Sc2Ru3In (Cmmm)

This crystal was derived from Sc2Ru3Sn (Cmmm) by replacing Sn by In.

How was it computed?
Our DFT code relaxed the cell in r2SCAN, with our DFT code's soft PAW datasets, plane waves to 500 eV, Gaussian smearing of 0.1 eV. A copy was also relaxed with the hybrid HSE06 (our DFT code).

Computing times, on virtual CPUs of a shared AMD EPYC server
Method | k-points | One run
r2SCAN (our DFT code) | 8×8×11 | 80 s on 1 CPU
r2SCAN+SOC (our DFT code) | 8×8×11 | 97 s on 2 CPUs
OFR2 (VASP) | 8×8×11 | not given
HSE06 (our DFT code) | 7×7×9 | 54 s on 6 CPUs
HSE12s (our DFT code) | 7×7×9 | 57 s on 6 CPUs
One run is the wall time to compute the 6-atom cell from scratch, at fixed geometry with those k-points, plus any analysis of its bands, orbitals and charges, which differs between methods.

The plasma energy is the unscreened one, from the bands' slopes on the Fermi surface, which was sampled on a fine grid of its own, and not on the k-mesh. It is not the plasmon's energy, which is shifted by transitions between bands. Among metals that have been measured, Drude fits to optical data mostly come within 10% of such values for simple and noble metals. They are up to about 40% lower for transition metals and their compounds, and lower still for strongly correlated ones. The mean over directions is a root mean square. The resistivity is only the part that phonons cause in a perfect, ordered crystal, by the Boltzmann equation with harmonic phonons and no thermal expansion. In tests, half of 74 compounds measured 1.1 to 2 times r2SCAN's value, or 1.2 to 2.1 times PBEsol's, in part from their defects. A quarter measured more, carbides often several times as much, and a few about a third less than was computed. The mean over directions is the inverse of the mean conductivity, and is near a polycrystal's value. HSE06 tends to make a metal's bands too wide and its moments too large, so a GGA is often nearer to measurement.

Where are the atoms?
{"space_group": "Cmmm (No. 65)", "abc_angstrom": [4.447, 13.522, 3.254], "angles": [90, 90, 90], "sites": [["Sc", "4i", 0, 0.3359, 0], ["Ru", "2c", 0, 0.5, 0.5], ["Ru", "4j", 0, 0.1683, 0.5], ["In", "2a", 0, 0, 0]]}

What is known of its stability?
At 0 K, r2SCAN finds no imaginary vibration in a supercell of 216 atoms.

What does the calculation predict?
Method | Formation energy (eV/atom) | Volume per atom (Å³) | Resistivity from phonons at 300 K (mean over directions), in μΩ cm | Drude plasma energy (mean over directions), in eV
r2SCAN | −0.428 | 16.31 | 18.0 | 5.13
HSE06 | −0.527 | 16.20 | n/a | n/a

It has no band gap in r2SCAN, and the states at the Fermi level are mainly Ru d. It has none in HSE06 or HSE12s either.